Relaxed structures: W4MoN5

The amount of Zr in W4MoN5 was varied, by putting it in place of one W atom (site 3 of 4) in cells of 20 and 10 atoms. In each cell the atoms and the lattice relaxed.

W4MoN5 (Amm2), relaxed in r2SCAN (our DFT code):
{"group": "Amm2", "cell": {"a": 2.881, "b": 2.852, "c": 24.744}, "sites": [["Mo", "2b", 0.5, 0, 0.201], ["N", "2a", 0, 0, 0.1322], ["N", "2a", 0, 0, 0.3333], ["N", "2a", 0, 0, 0.533], ["N", "2a", 0, 0, 0.7349], ["N", "2a", 0, 0, 0.9334], ["W", "2b", 0.5, 0, 0.0002], ["W", "2b", 0.5, 0, 0.3997], ["W", "2b", 0.5, 0, 0.5996], ["W", "2b", 0.5, 0, 0.7995]]}

W4MoN5 (Amm2), relaxed in PBEsol (our DFT code):
{"group": "Amm2", "cell": {"a": 2.864, "b": 2.842, "c": 24.648}, "sites": [["Mo", "2b", 0.5, 0, 0.7992], ["N", "2a", 0, 0, 0.0667], ["N", "2a", 0, 0, 0.2654], ["N", "2a", 0, 0, 0.4669], ["N", "2a", 0, 0, 0.6668], ["N", "2a", 0, 0, 0.8675], ["W", "2b", 0.5, 0, 0.2006], ["W", "2b", 0.5, 0, 0.4002], ["W", "2b", 0.5, 0, 0.6003], ["W", "2b", 0.5, 0, 0.9999]]}

W4MoN5 (Amm2), relaxed in r2SCAN+SOC (our DFT code):
{"group": "Amm2", "cell": {"a": 2.882, "b": 2.852, "c": 24.743}, "sites": [["Mo", "2b", 0.5, 0, 0.7989], ["N", "2a", 0, 0, 0.0667], ["N", "2a", 0, 0, 0.2652], ["N", "2a", 0, 0, 0.4671], ["N", "2a", 0, 0, 0.6667], ["N", "2a", 0, 0, 0.8678], ["W", "2b", 0.5, 0, 0.2005], ["W", "2b", 0.5, 0, 0.4004], ["W", "2b", 0.5, 0, 0.6003], ["W", "2b", 0.5, 0, 0.9998]]}

W4MoN5 (Amm2), relaxed in WC (SIESTA):
{"group": "Amm2", "cell": {"a": 2.876, "b": 2.855, "c": 24.758}, "sites": [["Mo", "2b", 0.5, 0, 0.7992], ["N", "2a", 0, 0, 0.0667], ["N", "2a", 0, 0, 0.2655], ["N", "2a", 0, 0, 0.4669], ["N", "2a", 0, 0, 0.6668], ["N", "2a", 0, 0, 0.8675], ["W", "2b", 0.5, 0, 0.2006], ["W", "2b", 0.5, 0, 0.4001], ["W", "2b", 0.5, 0, 0.6003], ["W", "2b", 0.5, 0, 0.9999]]}

Zr substituting for W (site 3 of 4) in W4MoN5 (Amm2), 12.5% Zr, relaxed in r2SCAN (our DFT code):
20
Lattice="2.8769 2.8794 -0.0002 -2.8769 2.8794 -0.0002 0 -1.4407 12.4783" pbc="T T T"
W 1.438 2.882 0.011
N 0.012 0 1.639
N -0.012 2.879 1.639
W -1.438 1.421 2.452
W 1.438 1.461 2.461
N -0.001 1.437 4.089
N 0.001 4.317 4.089
Zr -1.438 2.878 4.997
W 1.438 2.878 4.995
N -0.044 0.004 6.677
N 0.044 2.884 6.676
Mo -1.438 1.409 7.522
Mo 1.438 1.474 7.505
N 0.002 1.437 9.207
N -0.002 4.316 9.206
W -1.438 2.888 9.976
W 1.438 2.863 10.026
N -0.002 -0.002 11.659
N 0.002 2.877 11.659
W -1.438 1.441 12.452

Zr substituting for W (site 3 of 4) in W4MoN5 (Amm2), 12.5% Zr, relaxed in PBEsol (our DFT code):
20
Lattice="2.8615 2.8655 0.0001 -2.8615 2.8655 0.0001 0 -1.4322 12.4231" pbc="T T T"
W 1.431 2.866 0.004
N 0.01 0 1.634
N -0.01 2.865 1.635
W -1.431 1.418 2.447
W 1.431 1.448 2.449
N -0.001 1.432 4.075
N 0.001 4.297 4.075
Zr -1.431 2.865 4.977
W 1.431 2.865 4.974
N -0.042 0.002 6.653
N 0.042 2.868 6.653
Mo -1.431 1.421 7.486
Mo 1.431 1.446 7.477
N 0.002 1.432 9.16
N -0.002 4.298 9.16
W -1.431 2.871 9.941
W 1.431 2.858 9.962
N -0.003 0.001 11.603
N 0.003 2.866 11.604
W -1.431 1.436 12.406

Zr substituting for W (site 3 of 4) in W4MoN5 (Amm2), 12.5% Zr, relaxed in r2SCAN+SOC (our DFT code):
20
Lattice="2.8774 2.8803 0 -2.8774 2.8803 0 0 -1.4402 12.4782" pbc="T T T"
W 1.439 2.886 0.012
N 0.012 0 1.639
N -0.012 2.88 1.639
W -1.439 1.421 2.454
W 1.439 1.46 2.459
N 0 1.439 4.089
N 0 4.32 4.089
Zr -1.439 2.88 4.997
W 1.439 2.88 4.998
N -0.043 0.003 6.678
N 0.043 2.884 6.678
Mo -1.439 1.411 7.522
Mo 1.439 1.473 7.511
N 0.001 1.438 9.204
N -0.001 4.318 9.204
W -1.439 2.887 9.978
W 1.439 2.867 10.024
N -0.001 -0.001 11.655
N 0.001 2.88 11.655
W -1.439 1.438 12.457

Zr substituting for W (site 3 of 4) in W4MoN5 (Amm2), 12.5% Zr, relaxed in WC (SIESTA):
20
Lattice="2.8728 2.8783 0.0001 -2.8728 2.8783 0.0001 0 -1.4388 12.4767" pbc="T T T"
W 1.436 2.88 0.003
N 0.009 0 1.642
N -0.009 2.878 1.642
W -1.436 1.425 2.459
W 1.436 1.454 2.462
N 0 1.438 4.096
N 0 4.316 4.096
Zr -1.436 2.878 4.998
W 1.436 2.878 4.997
N -0.04 0.002 6.68
N 0.04 2.88 6.68
Mo -1.436 1.424 7.517
Mo 1.436 1.456 7.507
N 0.002 1.438 9.197
N -0.002 4.317 9.197
W -1.436 2.883 9.982
W 1.436 2.87 10.007
N -0.003 0 11.653
N 0.003 2.879 11.653
W -1.436 1.442 12.459

Zr substituting for W (site 3 of 4) in W4MoN5 (Amm2), 25% Zr, relaxed in r2SCAN (our DFT code):
10
Lattice="0 -2.8923 0 2.8837 0 0 0 1.4461 12.6013" pbc="T T T"
W 1.442 0 0.005
N 0 0 1.63
W 1.442 -1.446 2.434
N 0 -1.446 4.038
Zr 1.442 0 5.038
N 0 0 6.811
Mo 1.442 -1.446 7.657
N 0 -1.446 9.328
W 1.442 0 10.102
N 0 0 11.762

Zr substituting for W (site 3 of 4) in W4MoN5 (Amm2), 25% Zr, relaxed in PBEsol (our DFT code):
10
Lattice="0 -2.8775 0 2.8667 0 0 0 1.4387 12.5484" pbc="T T T"
W 1.433 0 0
N 0 0 1.625
W 1.433 -1.439 2.431
N 0 -1.439 4.022
Zr 1.433 0 5.017
N 0 0 6.785
Mo 1.433 -1.439 7.624
N 0 -1.439 9.283
W 1.433 0 10.059
N 0 0 11.712

Zr substituting for W (site 3 of 4) in W4MoN5 (Amm2), 25% Zr, relaxed in r2SCAN+SOC (our DFT code):
10
Lattice="0 -2.8949 0 2.8827 0 0 0 1.4475 12.5989" pbc="T T T"
W 1.441 0 0.002
N 0 0 1.629
W 1.441 -1.447 2.434
N 0 -1.447 4.038
Zr 1.441 0 5.036
N 0 0 6.809
Mo 1.441 -1.447 7.655
N 0 -1.447 9.328
W 1.441 0 10.101
N 0 0 11.763

Zr substituting for W (site 3 of 4) in W4MoN5 (Amm2), 25% Zr, relaxed in WC (SIESTA):
10
Lattice="0 -2.89 0 2.8781 0 0 0 1.445 12.5972" pbc="T T T"
W 1.439 0 0
N 0 0 1.632
W 1.439 -1.445 2.442
N 0 -1.445 4.044
Zr 1.439 0 5.038
N 0 0 6.807
Mo 1.439 -1.445 7.651
N 0 -1.445 9.317
W 1.439 0 10.098
N 0 0 11.758
